Relaxed structures: Pt3Cd3Sn2

A uniaxial stress strained Pt3Cd3Sn2 along [001]. Positive strain is tensile. Indices refer to the conventional cell of the ordered crystal (Pm). The atoms and the rest of the lattice relaxed, so that the only stress is the imposed one.

Pt3Cd3Sn2 (Pm), +1% uniaxial strain along [001], relaxed in PBEsol (VASP):
{"group": "Pm", "cell": {"a": 5.71, "b": 4.274, "c": 6.315, "beta": 92.74}, "sites": [["Cd", "1a", 0.1934, 0, 0.7133], ["Cd", "1a", 0.7215, 0, 0.5783], ["Cd", "1b", 0.9845, 0.5, 0.9239], ["Pt", "1a", 0.0617, 0, 0.2437], ["Pt", "1b", 0.4975, 0.5, 0.7878], ["Pt", "1b", 0.7295, 0.5, 0.2784], ["Sn", "1a", 0.5292, 0, 0.081], ["Sn", "1b", 0.2826, 0.5, 0.3936]]}

Pt3Cd3Sn2 (Pm), +2% uniaxial strain along [001], relaxed in PBEsol (VASP):
{"group": "Pm", "cell": {"a": 5.708, "b": 4.249, "c": 6.378, "beta": 92.95}, "sites": [["Cd", "1a", 0.192, 0, 0.7113], ["Cd", "1a", 0.7206, 0, 0.5766], ["Cd", "1b", 0.9852, 0.5, 0.9262], ["Pt", "1a", 0.0623, 0, 0.2455], ["Pt", "1b", 0.4974, 0.5, 0.7886], ["Pt", "1b", 0.7303, 0.5, 0.2765], ["Sn", "1a", 0.526, 0, 0.0802], ["Sn", "1b", 0.2862, 0.5, 0.3951]]}

Pt3Cd3Sn2 (Pm), +3% uniaxial strain along [001], relaxed in PBEsol (VASP) (doubtful):
{"group": "Pm", "cell": {"a": 5.707, "b": 4.224, "c": 6.441, "beta": 93.12}, "sites": [["Cd", "1a", 0.1907, 0, 0.7096], ["Cd", "1a", 0.7201, 0, 0.5749], ["Cd", "1b", 0.9858, 0.5, 0.9283], ["Pt", "1a", 0.0628, 0, 0.2471], ["Pt", "1b", 0.4976, 0.5, 0.7893], ["Pt", "1b", 0.7307, 0.5, 0.2747], ["Sn", "1a", 0.523, 0, 0.0795], ["Sn", "1b", 0.2894, 0.5, 0.3965]]}

Pt3Cd3Sn2 (Pm), +3% uniaxial strain along [001], other dimensions held, relaxed in PBEsol (VASP):
{"group": "Pm", "cell": {"a": 5.71, "b": 4.302, "c": 6.44, "beta": 92.57}, "sites": [["Cd", "1a", 0.1936, 0, 0.712], ["Cd", "1a", 0.7202, 0, 0.5743], ["Cd", "1b", 0.9867, 0.5, 0.9277], ["Pt", "1a", 0.0626, 0, 0.2499], ["Pt", "1b", 0.4959, 0.5, 0.7866], ["Pt", "1b", 0.729, 0.5, 0.2742], ["Sn", "1a", 0.5273, 0, 0.0802], ["Sn", "1b", 0.2848, 0.5, 0.395]]}
